Relaxed structures: HfZr2TiN2

In HfZr2TiN2, every Zr atom was replaced by V, Cr or Ru. Each began in the structure of HfZr2TiN2, and the atoms and the lattice relaxed within its symmetry.

HfZr2TiN2 (Pm), relaxed in PBEsol (VASP):
{"group": "Pm", "cell": {"a": 5.238, "b": 3.198, "c": 5.246, "beta": 92.02}, "sites": [["Hf", "1b", 0.7963, 0.5, 0.2076], ["N", "1a", 0.0066, 0, 0.0149], ["N", "1b", 0.4866, 0.5, 0.4812], ["Ti", "1a", 0.3001, 0, 0.2988], ["Zr", "1a", 0.7023, 0, 0.7028], ["Zr", "1b", 0.2081, 0.5, 0.7947]]}

HfV2TiN2 (Pm), relaxed in PBEsol (VASP) (doubtful: the cell's symmetry or starting geometry may have kept it from a lower structure):
{"group": "Pm", "cell": {"a": 4.848, "b": 3.005, "c": 4.907, "beta": 92.33}, "sites": [["Hf", "1b", 0.2115, 0.5, 0.7946], ["N", "1a", 0.9771, 0, 0.0129], ["N", "1b", 0.5207, 0.5, 0.4919], ["Ti", "1a", 0.2942, 0, 0.2998], ["V", "1a", 0.7075, 0, 0.6989], ["V", "1b", 0.7889, 0.5, 0.2019]]}

HfRu2TiN2 (Pm), relaxed in PBEsol (VASP):
{"group": "Pm", "cell": {"a": 4.824, "b": 3.074, "c": 4.909, "beta": 92.61}, "sites": [["Hf", "1b", 0.737, 0.5, 0.1405], ["N", "1a", 0.0132, 0, 0.0013], ["N", "1b", 0.4932, 0.5, 0.53], ["Ru", "1a", 0.7605, 0, 0.6107], ["Ru", "1b", 0.2435, 0.5, 0.8508], ["Ti", "1a", 0.2525, 0, 0.3666]]}

HfRu2TiN2 (Pm), held on the lattice of HfZr2TiN2, relaxed in r2SCAN (VASP):
{"group": "Pm", "cell": {"a": 5.275, "b": 3.222, "c": 5.286, "beta": 91.84}, "sites": [["Hf", "1b", 0.7681, 0.5, 0.1215], ["N", "1a", 0.0475, 0, 0.0391], ["N", "1b", 0.4619, 0.5, 0.5357], ["Ru", "1a", 0.7086, 0, 0.5615], ["Ru", "1b", 0.2609, 0.5, 0.8723], ["Ti", "1a", 0.253, 0, 0.3699]]}

HfRu2TiN2 (Pm), held on the lattice of HfZr2TiN2, relaxed in PBEsol (VASP):
{"group": "Pm", "cell": {"a": 5.238, "b": 3.198, "c": 5.246, "beta": 92.02}, "sites": [["Hf", "1b", 0.7664, 0.5, 0.1227], ["N", "1a", 0.0443, 0, 0.0324], ["N", "1b", 0.4685, 0.5, 0.5364], ["Ru", "1a", 0.7121, 0, 0.572], ["Ru", "1b", 0.2541, 0.5, 0.8681], ["Ti", "1a", 0.2547, 0, 0.3685]]}
